Relaxed structures: FeCo2NiB4

In FeCo2NiB4, one Fe atom in 4 was replaced by Al, Cr or Ru. All runs used one cell of 32 atoms, in which the atoms and the lattice relaxed.

FeCo2NiB4 (Pm), relaxed in r2SCAN:
{"group": "Pm", "cell": {"a": 3.897, "b": 3.049, "c": 5.138, "beta": 90.73}, "sites": [["B", "1a", 0.1268, 0, 0.4616], ["B", "1a", 0.3745, 0, 0.9714], ["B", "1b", 0.6192, 0.5, 0.0388], ["B", "1b", 0.8741, 0.5, 0.5254], ["Co", "1a", 0.6273, 0, 0.3222], ["Co", "1b", 0.3722, 0.5, 0.6757], ["Fe", "1b", 0.1303, 0.5, 0.1808], ["Ni", "1a", 0.8757, 0, 0.8241]]}

FeCo2NiB4 (Pm), relaxed in HSE06:
{"group": "Pm", "cell": {"a": 3.874, "b": 3.058, "c": 5.071, "beta": 90.96}, "sites": [["B", "1a", 0.1298, 0, 0.4611], ["B", "1a", 0.3725, 0, 0.9718], ["B", "1b", 0.6168, 0.5, 0.0396], ["B", "1b", 0.8721, 0.5, 0.524], ["Co", "1a", 0.6297, 0, 0.3199], ["Co", "1b", 0.3707, 0.5, 0.6748], ["Fe", "1b", 0.1327, 0.5, 0.1839], ["Ni", "1a", 0.8757, 0, 0.8249]]}

Al substituting for Fe in FeCo2NiB4 (Pm), 1 in 4, relaxed in r2SCAN:
32
Lattice="-3.8518 0 -5.2846 3.949 0 -5.3594 3.9004 -5.9912 -0.0374" pbc="T T T"
Fe 0.58 -1.465 -9.682
Co 2.533 -3.035 -8.96
B 0.555 -2.999 -8.193
B 0.564 -0.039 -8.114
B -0.415 -1.515 -7.852
B 3.46 -4.493 -7.786
Co 5.399 -4.493 -7.12
Co 1.56 -1.519 -7.062
Co 1.538 -4.493 -7.026
Ni 3.509 -2.963 -6.296
Ni -0.391 -0.032 -6.259
Ni -0.419 -3.053 -6.243
B 1.591 -2.96 -5.555
B 5.402 -2.972 -5.524
B -2.31 -0.036 -5.518
B 1.502 -0.023 -5.486
B 2.535 -4.493 -5.187
B 6.207 -4.493 -5.217
B -1.425 -1.522 -5.09
B 2.476 -1.474 -5.128
Al 0.488 -4.493 -4.401
Fe 4.391 -4.493 -4.381
Fe 0.532 -1.53 -4.36
Co 2.437 -5.965 -3.654
Co 6.385 -5.952 -3.675
Co 2.437 -3.021 -3.654
B 4.406 -5.987 -2.909
B 0.515 -2.956 -2.792
B 3.439 -4.493 -2.551
B -0.464 -1.481 -2.53
Co 1.512 -1.477 -1.74
Ni 3.433 -5.934 -0.958

Al substituting for Fe in FeCo2NiB4 (Pm), 1 in 4, relaxed in PBEsol:
32
Lattice="-3.8508 0 -5.2511 3.9492 0 -5.3263 3.9 -5.9968 -0.0376" pbc="T T T"
Fe 0.587 -1.469 -9.624
Co 2.536 -3.04 -8.902
B 0.557 -3.003 -8.143
B 0.567 -0.041 -8.061
B -0.419 -1.517 -7.805
B 3.459 -4.498 -7.73
Co 5.396 -4.498 -7.065
Co 1.534 -4.498 -6.986
Co 1.555 -1.519 -7.019
Ni 3.506 -2.963 -6.256
Ni -0.421 -3.052 -6.206
Ni -0.394 -0.035 -6.219
B 1.588 -2.961 -5.523
B 5.401 -2.975 -5.491
B -2.312 -0.038 -5.485
B 1.501 -0.023 -5.453
B 2.537 -4.498 -5.159
B 6.215 -4.498 -5.182
B -1.418 -1.523 -5.056
B 2.482 -1.476 -5.094
Al 0.492 -4.498 -4.373
Fe 4.395 -4.498 -4.362
Fe 0.538 -1.529 -4.335
Co 6.387 -5.956 -3.651
Co 2.439 -5.971 -3.63
Co 2.439 -3.025 -3.63
B 4.408 -5.992 -2.892
B 0.518 -2.957 -2.772
B 3.434 -4.498 -2.536
B -0.468 -1.482 -2.516
Co 1.506 -1.479 -1.73
Ni 3.43 -5.943 -0.955

Al substituting for Fe in FeCo2NiB4 (Pm), 1 in 4, relaxed in HSE06:
32
Lattice="-3.8125 0 -5.2326 3.9341 0 -5.3251 3.8733 -5.9956 -0.0463" pbc="T T T"
Fe 0.596 -1.459 -9.591
Co 2.538 -3.037 -8.888
B 0.58 -3.001 -8.136
B 0.592 -0.045 -8.047
B -0.398 -1.52 -7.788
B 3.449 -4.497 -7.734
Co 5.372 -4.497 -7.093
Co 1.543 -4.497 -6.982
Co 1.573 -1.521 -7.015
Ni -0.402 -3.061 -6.186
Ni 3.501 -2.966 -6.25
Ni -0.373 -0.031 -6.204
B 1.589 -2.957 -5.524
B 5.374 -2.973 -5.488
B -2.284 -0.04 -5.478
B 1.501 -0.025 -5.442
B 2.531 -4.497 -5.15
B 6.157 -4.497 -5.182
B 2.461 -1.47 -5.081
B -1.412 -1.528 -5.035
Al 0.495 -4.497 -4.367
Fe 4.372 -4.497 -4.345
Fe 0.535 -1.539 -4.312
Co 6.35 -5.957 -3.655
Co 2.438 -5.969 -3.638
Co 2.438 -3.024 -3.638
B 4.392 -5.992 -2.904
B 0.531 -2.953 -2.769
B 3.412 -4.497 -2.545
B -0.459 -1.478 -2.509
Co 1.512 -1.477 -1.736
Ni 3.411 -5.933 -0.954

Cr substituting for Fe in FeCo2NiB4 (Pm), 1 in 4, relaxed in r2SCAN:
32
Lattice="-3.8761 0 -5.1759 3.9676 0 -5.2449 3.9218 -6.0233 -0.0345" pbc="T T T"
Fe 0.577 -1.418 -9.474
Co 2.501 -3.001 -8.753
B 4.482 -6.018 -8.016
B 0.562 -2.998 -8.021
B 3.474 -4.517 -7.669
B -0.423 -1.502 -7.663
Co 5.431 -4.517 -6.95
Co 1.524 -4.517 -6.939
Co 1.531 -1.505 -6.903
Ni -0.444 -3.026 -6.142
Ni 3.505 -2.995 -6.148
Ni -0.417 -0.017 -6.114
B 1.551 -6.01 -5.414
B 1.551 -3.025 -5.414
B 5.434 -3.003 -5.402
B 1.512 -0.009 -5.367
B 2.503 -4.517 -5.05
B 6.367 -4.517 -5.072
B -1.45 -1.515 -4.999
B 2.471 -1.497 -5.034
Cr 0.549 -4.517 -4.281
Fe 4.465 -4.517 -4.308
Fe 0.531 -1.593 -4.263
Co 2.521 -2.993 -3.568
Co -1.401 -0.018 -3.533
Co 2.456 -0.011 -3.542
B 0.514 -3.017 -2.771
B 0.516 -0.013 -2.811
B 3.451 -4.517 -2.514
B -0.468 -1.51 -2.453
Co 1.485 -1.506 -1.693
Ni 3.432 -6.009 -0.967

Cr substituting for Fe in FeCo2NiB4 (Pm), 1 in 4, relaxed in PBEsol:
32
Lattice="-3.8794 0 -5.1446 3.9632 0 -5.2073 3.9213 -6.0306 -0.0313" pbc="T T T"
Fe 0.574 -1.422 -9.418
Co 2.496 -3.006 -8.691
B 4.479 -6.026 -7.959
B 0.557 -3.002 -7.968
B 3.468 -4.523 -7.617
B -0.431 -1.504 -7.612
Co 1.516 -4.523 -6.892
Co 5.423 -4.523 -6.895
Co 1.523 -1.507 -6.857
Ni -0.451 -3.031 -6.099
Ni 3.496 -2.998 -6.102
Ni -0.425 -0.017 -6.071
B 1.544 -6.018 -5.379
B 1.544 -3.028 -5.379
B 5.426 -3.006 -5.364
B 1.505 -0.009 -5.333
B 2.499 -4.523 -5.013
B 6.368 -4.523 -5.032
B -1.449 -1.517 -4.967
B 2.473 -1.499 -4.999
Cr 0.548 -4.523 -4.253
Fe 4.463 -4.523 -4.283
Fe 0.533 -1.593 -4.242
Co 2.517 -2.996 -3.54
Co -1.404 -0.019 -3.508
Co 2.454 -0.009 -3.515
B 0.516 -3.02 -2.751
B 0.515 -0.013 -2.793
B 3.443 -4.523 -2.494
B -0.473 -1.512 -2.436
Co 1.482 -1.508 -1.681
Ni 3.429 -6.015 -0.955

Cr substituting for Fe in FeCo2NiB4 (Pm), 1 in 4, relaxed in HSE06:
32
Lattice="-3.8472 0 -5.095 3.9566 0 -5.1768 3.9019 -6.0467 -0.0409" pbc="T T T"
Fe 0.6 -1.422 -9.32
Co 2.517 -3.015 -8.631
B 4.488 -6.038 -7.907
B 0.583 -3.01 -7.918
B 3.463 -4.535 -7.563
B -0.417 -1.508 -7.562
Co 1.521 -4.535 -6.859
Co 5.414 -4.535 -6.862
Co 1.524 -1.51 -6.812
Ni -0.438 -3.032 -6.05
Ni 3.495 -3.003 -6.058
Ni -0.407 -0.02 -6.017
B 1.542 -6.027 -5.343
B 1.542 -3.044 -5.343
B 5.409 -3.013 -5.322
B 1.507 -0.011 -5.281
B 2.495 -4.535 -4.989
B 6.339 -4.535 -5.001
B 2.461 -1.502 -4.958
B -1.441 -1.521 -4.917
Fe 4.463 -4.535 -4.251
Cr 0.561 -4.535 -4.227
Fe 0.546 -1.602 -4.184
Co 2.527 -3.012 -3.534
Co -1.375 -0.012 -3.493
Co 2.463 -0.008 -3.495
B 0.528 -0.013 -2.782
B 0.531 -3.032 -2.731
B 3.432 -4.535 -2.494
B -0.472 -1.515 -2.426
Co 1.469 -1.513 -1.676
Ni 3.409 -6.038 -0.955

Ru substituting for Fe in FeCo2NiB4 (Pm), 1 in 4, relaxed in r2SCAN:
32
Lattice="-3.8647 0 -5.1348 3.9749 0 -5.2176 3.9198 -6.1349 -0.0414" pbc="T T T"
Fe 0.61 -1.52 -9.416
Co 2.526 -3.052 -8.687
B 0.582 -3.065 -7.977
B 0.575 -0.029 -7.921
B 3.476 -4.601 -7.605
B -0.412 -1.54 -7.633
Co 1.534 -4.601 -6.88
Co 5.448 -4.601 -6.905
Co 1.533 -1.532 -6.871
Ni 3.507 -3.051 -6.115
Ni -0.432 -3.04 -6.12
Ni -0.412 -0.016 -6.074
B 5.448 -3.061 -5.371
B 1.556 -3.033 -5.378
B -2.364 -0.035 -5.337
B 1.528 -0.007 -5.33
B 6.352 -4.601 -5.059
B 2.539 -4.601 -5.039
B -1.44 -1.548 -4.952
B 2.48 -1.519 -4.993
Ru 0.542 -4.601 -4.255
Fe 4.469 -4.601 -4.281
Fe 0.554 -1.547 -4.24
Co 2.516 -3.049 -3.541
Co -1.403 -0.018 -3.5
Co 2.471 -0.016 -3.51
B 0.526 -0.002 -2.8
B 0.52 -3.038 -2.745
B 3.45 -4.601 -2.502
B -0.468 -1.528 -2.457
Co 1.478 -1.535 -1.695
Ni -0.487 -0.027 -0.944

Ru substituting for Fe in FeCo2NiB4 (Pm), 1 in 4, relaxed in PBEsol:
32
Lattice="-3.8682 0 -5.1038 3.9701 0 -5.1797 3.9192 -6.1403 -0.0379" pbc="T T T"
Fe 0.606 -1.522 -9.362
Co 2.522 -3.056 -8.624
B 0.577 -3.068 -7.923
B 0.573 -0.03 -7.868
B -0.422 -1.541 -7.581
B 3.465 -4.605 -7.549
Co 5.437 -4.605 -6.853
Co 1.523 -4.605 -6.834
Co 1.526 -1.535 -6.823
Ni 3.497 -3.053 -6.069
Ni -0.441 -3.045 -6.075
Ni -0.422 -0.017 -6.032
B 5.438 -3.064 -5.334
B 1.547 -3.035 -5.344
B -2.372 -0.035 -5.306
B 1.519 -0.006 -5.296
B 2.539 -4.605 -5.002
B 6.356 -4.605 -5.02
B 2.483 -1.52 -4.957
B -1.436 -1.55 -4.919
Fe 4.469 -4.605 -4.257
Ru 0.545 -4.605 -4.229
Fe 0.555 -1.548 -4.22
Co 2.513 -3.051 -3.513
Co -1.406 -0.019 -3.475
Co 2.471 -0.014 -3.483
B 0.526 -0.002 -2.781
B 0.522 -3.04 -2.726
B 3.441 -4.605 -2.482
B -0.473 -1.53 -2.44
Co 1.475 -1.535 -1.682
Ni -0.491 -0.025 -0.933

Ru substituting for Fe in FeCo2NiB4 (Pm), 1 in 4, relaxed in HSE06:
32
Lattice="-3.8382 0 -5.0564 3.9639 0 -5.1501 3.9011 -6.1577 -0.0468" pbc="T T T"
Fe 0.633 -1.527 -9.268
Co 2.536 -3.063 -8.578
B 0.604 -3.077 -7.869
B 0.593 -0.029 -7.812
B 3.459 -4.618 -7.508
B -0.408 -1.545 -7.533
Co 1.531 -4.618 -6.793
Co 5.429 -4.618 -6.818
Co 1.53 -1.535 -6.781
Ni 3.499 -3.065 -6.027
Ni -0.421 -3.045 -6.027
Ni -0.402 -0.013 -5.981
B 5.424 -3.072 -5.3
B 1.546 -3.041 -5.304
B -2.355 -0.037 -5.257
B 1.523 -0.007 -5.253
B 2.53 -4.618 -4.972
B 6.326 -4.618 -4.992
B -1.437 -1.553 -4.873
B 2.464 -1.526 -4.92
Ru 0.554 -4.618 -4.191
Fe 4.467 -4.618 -4.216
Fe 0.57 -1.552 -4.164
Co 2.521 -3.065 -3.508
Co -1.38 -0.014 -3.461
Co 2.473 -0.016 -3.474
B 0.541 -0.002 -2.766
B 0.53 -3.05 -2.709
B 3.433 -4.618 -2.479
B -0.471 -1.534 -2.43
Co 1.467 -1.544 -1.678
Ni -0.484 -0.034 -0.923
